Relaxed structures: MgMoN2

Shear strain was applied to MgMoN2 between [11-20] and [0001]. The strain is the decrease of the right angle between them, in hundredths of a radian. Only the atoms relaxed in the strained cells.

MgMoN2 (P63/mmc), relaxed in HSE06 (VASP):
{"group": "P6_3/mmc", "cell": {"a": 2.893, "c": 10.494}, "sites": [["Mg", "2a", 0, 0, 0], ["Mo", "2c", "1/3", "2/3", 0.25], ["N", "4f", "1/3", "2/3", 0.6283]]}

MgMoN2 (P63/mmc), +1.5% shear strain between [11-20] and [0001], relaxed in HSE06 (VASP):
{"group": "C2/c", "cell": {"a": 2.893, "b": 5.01, "c": 10.493, "beta": 90.86}, "sites": [["Mg", "4a", 0, 0, 0], ["Mo", "4e", 0, 0.3335, 0.75], ["N", "8f", 0.0034, 0.3332, 0.3717]]}

MgMoN2 (P63/mmc), +1.5% shear strain between [11-20] and [0001], relaxed in PBEsol (VASP):
{"group": "C2/c", "cell": {"a": 2.899, "b": 5.021, "c": 10.506, "beta": 90.86}, "sites": [["Mg", "4a", 0, 0, 0], ["Mo", "4e", 0, 0.3334, 0.75], ["N", "8f", 0.0033, 0.3332, 0.372]]}

MgMoN2 (P63/mmc), +1.5% shear strain between [11-20] and [0001], relaxed in r2SCAN (VASP):
{"group": "C2/c", "cell": {"a": 2.911, "b": 5.042, "c": 10.52, "beta": 90.86}, "sites": [["Mg", "4a", 0, 0, 0], ["Mo", "4e", 0, 0.3334, 0.75], ["N", "8f", 0.0031, 0.3332, 0.3728]]}

MgMoN2 (P63/mmc), +1.5% shear strain between [11-20] and [0001], relaxed in AM05 (Quantum ESPRESSO):
{"group": "C2/c", "cell": {"a": 2.897, "b": 5.018, "c": 10.519, "beta": 90.86}, "sites": [["Mg", "4a", 0, 0, 0], ["Mo", "4e", 0, 0.3335, 0.75], ["N", "8f", 0.0033, 0.3332, 0.3716]]}

MgMoN2 (P63/mmc), +3% shear strain between [11-20] and [0001], relaxed in HSE06 (VASP):
{"group": "C2/c", "cell": {"a": 2.893, "b": 5.01, "c": 10.494, "beta": 91.72}, "sites": [["Mg", "4a", 0, 0, 0], ["Mo", "4e", 0, 0.3338, 0.75], ["N", "8f", 0.0068, 0.3329, 0.3716]]}

MgMoN2 (P63/mmc), +3% shear strain between [11-20] and [0001], relaxed in PBEsol (VASP):
{"group": "C2/c", "cell": {"a": 2.899, "b": 5.021, "c": 10.507, "beta": 91.72}, "sites": [["Mg", "4a", 0, 0, 0], ["Mo", "4e", 0, 0.3338, 0.75], ["N", "8f", 0.0066, 0.3329, 0.372]]}

MgMoN2 (P63/mmc), +3% shear strain between [11-20] and [0001], relaxed in r2SCAN (VASP):
{"group": "C2/c", "cell": {"a": 2.911, "b": 5.042, "c": 10.521, "beta": 91.72}, "sites": [["Mg", "4a", 0, 0, 0], ["Mo", "4e", 0, 0.3338, 0.75], ["N", "8f", 0.0063, 0.3329, 0.3728]]}

MgMoN2 (P63/mmc), +3% shear strain between [11-20] and [0001], relaxed in AM05 (Quantum ESPRESSO):
{"group": "C2/c", "cell": {"a": 2.897, "b": 5.018, "c": 10.519, "beta": 91.72}, "sites": [["Mg", "4a", 0, 0, 0], ["Mo", "4e", 0, 0.3338, 0.75], ["N", "8f", 0.0067, 0.3329, 0.3716]]}

MgMoN2 (P63/mmc), +4.5% shear strain between [11-20] and [0001], relaxed in HSE06 (VASP):
{"group": "C2/c", "cell": {"a": 2.893, "b": 5.01, "c": 10.496, "beta": 92.58}, "sites": [["Mg", "4a", 0, 0, 0], ["Mo", "4e", 0, 0.3344, 0.75], ["N", "8f", 0.0102, 0.3323, 0.3716]]}

MgMoN2 (P63/mmc), +4.5% shear strain between [11-20] and [0001], relaxed in PBEsol (VASP):
{"group": "C2/c", "cell": {"a": 2.9, "b": 5.021, "c": 10.508, "beta": 92.58}, "sites": [["Mg", "4a", 0, 0, 0], ["Mo", "4e", 0, 0.3344, 0.75], ["N", "8f", 0.0099, 0.3323, 0.3719]]}

MgMoN2 (P63/mmc), +4.5% shear strain between [11-20] and [0001], relaxed in r2SCAN (VASP):
{"group": "C2/c", "cell": {"a": 2.912, "b": 5.042, "c": 10.523, "beta": 92.58}, "sites": [["Mg", "4a", 0, 0, 0], ["Mo", "4e", 0, 0.3344, 0.75], ["N", "8f", 0.0095, 0.3323, 0.3728]]}

MgMoN2 (P63/mmc), +4.5% shear strain between [11-20] and [0001], relaxed in AM05 (Quantum ESPRESSO):
{"group": "C2/c", "cell": {"a": 2.898, "b": 5.018, "c": 10.521, "beta": 92.58}, "sites": [["Mg", "4a", 0, 0, 0], ["Mo", "4e", 0, 0.3344, 0.75], ["N", "8f", 0.0101, 0.3322, 0.3716]]}
